Relaxed structures: Cu2HgSiSe2Te2

In Cu2HgSiSe2Te2, one Hg atom in 4 was replaced by Ga, In or Sb. All runs used one cell of 32 atoms, in which the atoms and the lattice relaxed.

Ga substituting for Hg in Cu2HgSiSe2Te2 (Fmm2), 1 in 4, relaxed in r2SCAN:
{"group": "Imm2", "cell": {"a": 8.436, "b": 17.012, "c": 11.217}, "sites": [["Cu", "8e", 0.2474, 0.3762, 0.9976], ["Cu", "8e", 0.2477, 0.3757, 0.5028], ["Ga", "2b", 0, 0.5, 0.7245], ["Hg", "2a", 0, 0, 0.7344], ["Hg", "4d", 0, 0.2509, 0.24], ["Se", "4d", 0, 0.111, 0.1073], ["Se", "4d", 0, 0.1386, 0.6029], ["Se", "4d", 0, 0.3622, 0.6133], ["Se", "4d", 0, 0.3897, 0.1072], ["Si", "2a", 0, 0, 0.2261], ["Si", "2b", 0, 0.5, 0.2289], ["Si", "4d", 0, 0.2472, 0.7282], ["Te", "4c", 0.2272, 0.5, 0.3757], ["Te", "4c", 0.2346, 0, 0.3692], ["Te", "8e", 0.226, 0.249, 0.8769]]}

Ga substituting for Hg in Cu2HgSiSe2Te2 (Fmm2), 1 in 4, relaxed in PBEsol:
{"group": "Imm2", "cell": {"a": 8.352, "b": 16.861, "c": 11.15}, "sites": [["Cu", "8e", 0.2472, 0.3758, 0.5036], ["Cu", "8e", 0.2475, 0.3761, 0.9979], ["Ga", "2b", 0, 0.5, 0.7246], ["Hg", "2a", 0, 0, 0.7321], ["Hg", "4d", 0, 0.251, 0.2369], ["Se", "4d", 0, 0.1124, 0.1057], ["Se", "4d", 0, 0.1372, 0.6014], ["Se", "4d", 0, 0.3636, 0.6127], ["Se", "4d", 0, 0.3886, 0.1056], ["Si", "2a", 0, 0, 0.2261], ["Si", "2b", 0, 0.5, 0.2298], ["Si", "4d", 0, 0.2469, 0.7294], ["Te", "4c", 0.2293, 0.5, 0.3771], ["Te", "4c", 0.2361, 0, 0.3706], ["Te", "8e", 0.2283, 0.2488, 0.8784]]}

In substituting for Hg in Cu2HgSiSe2Te2 (Fmm2), 1 in 4, relaxed in r2SCAN:
{"group": "Imm2", "cell": {"a": 8.485, "b": 17.172, "c": 11.177}, "sites": [["Cu", "8e", 0.2475, 0.1245, 0.0005], ["Cu", "8e", 0.2477, 0.375, 0.9996], ["Hg", "2b", 0, 0.5, 0.2634], ["Hg", "4d", 0, 0.2484, 0.7589], ["In", "2a", 0, 0, 0.2831], ["Se", "4d", 0, 0.1098, 0.8918], ["Se", "4d", 0, 0.1445, 0.3952], ["Se", "4d", 0, 0.3623, 0.3952], ["Se", "4d", 0, 0.3892, 0.8911], ["Si", "2a", 0, 0, 0.7705], ["Si", "2b", 0, 0.5, 0.7731], ["Si", "4d", 0, 0.2538, 0.2723], ["Te", "4c", 0.2266, 0, 0.6225], ["Te", "4c", 0.2283, 0.5, 0.6256], ["Te", "8e", 0.2246, 0.2503, 0.1234]]}

In substituting for Hg in Cu2HgSiSe2Te2 (Fmm2), 1 in 4, relaxed in PBEsol:
{"group": "Imm2", "cell": {"a": 8.394, "b": 17.01, "c": 11.124}, "sites": [["Cu", "8e", 0.2478, 0.3753, 0.9999], ["Cu", "8e", 0.2484, 0.1249, 0.0012], ["Hg", "2a", 0, 0, 0.7345], ["Hg", "4d", 0, 0.2514, 0.2376], ["In", "2b", 0, 0.5, 0.7173], ["Se", "4d", 0, 0.1123, 0.1073], ["Se", "4d", 0, 0.1363, 0.6035], ["Se", "4d", 0, 0.3564, 0.6036], ["Se", "4d", 0, 0.3889, 0.1067], ["Si", "2a", 0, 0, 0.2271], ["Si", "2b", 0, 0.5, 0.2303], ["Si", "4d", 0, 0.2459, 0.7288], ["Te", "4c", 0.2286, 0.5, 0.3788], ["Te", "4c", 0.2294, 0, 0.3762], ["Te", "8e", 0.2272, 0.2496, 0.878]]}

Sb substituting for Hg in Cu2HgSiSe2Te2 (Fmm2), 1 in 4, relaxed in r2SCAN:
{"group": "Imm2", "cell": {"a": 8.48, "b": 17.373, "c": 11.072}, "sites": [["Cu", "8e", 0.2473, 0.3764, 0.9968], ["Cu", "8e", 0.2486, 0.375, 0.5037], ["Hg", "2a", 0, 0, 0.7462], ["Hg", "4d", 0, 0.2524, 0.2365], ["Sb", "2b", 0, 0.5, 0.6972], ["Se", "4d", 0, 0.1107, 0.1087], ["Se", "4d", 0, 0.1336, 0.6049], ["Se", "4d", 0, 0.3474, 0.6095], ["Se", "4d", 0, 0.3911, 0.1072], ["Si", "2a", 0, 0, 0.2234], ["Si", "2b", 0, 0.5, 0.2283], ["Si", "4d", 0, 0.2401, 0.7314], ["Te", "4c", 0.2234, 0.5, 0.3816], ["Te", "4c", 0.2331, 0, 0.3691], ["Te", "8e", 0.2264, 0.2484, 0.879]]}

Sb substituting for Hg in Cu2HgSiSe2Te2 (Fmm2), 1 in 4, relaxed in PBEsol:
{"group": "Imm2", "cell": {"a": 8.384, "b": 17.218, "c": 10.998}, "sites": [["Cu", "8e", 0.247, 0.3766, 0.9964], ["Cu", "8e", 0.2484, 0.3753, 0.5057], ["Hg", "2a", 0, 0, 0.7435], ["Hg", "4d", 0, 0.2526, 0.2346], ["Sb", "2b", 0, 0.5, 0.6899], ["Se", "4d", 0, 0.1124, 0.1089], ["Se", "4d", 0, 0.1316, 0.6024], ["Se", "4d", 0, 0.3465, 0.6075], ["Se", "4d", 0, 0.3897, 0.1062], ["Si", "2a", 0, 0, 0.2247], ["Si", "2b", 0, 0.5, 0.2297], ["Si", "4d", 0, 0.2387, 0.7325], ["Te", "4c", 0.2254, 0.5, 0.3843], ["Te", "4c", 0.2374, 0, 0.3693], ["Te", "8e", 0.2285, 0.2482, 0.8808]]}
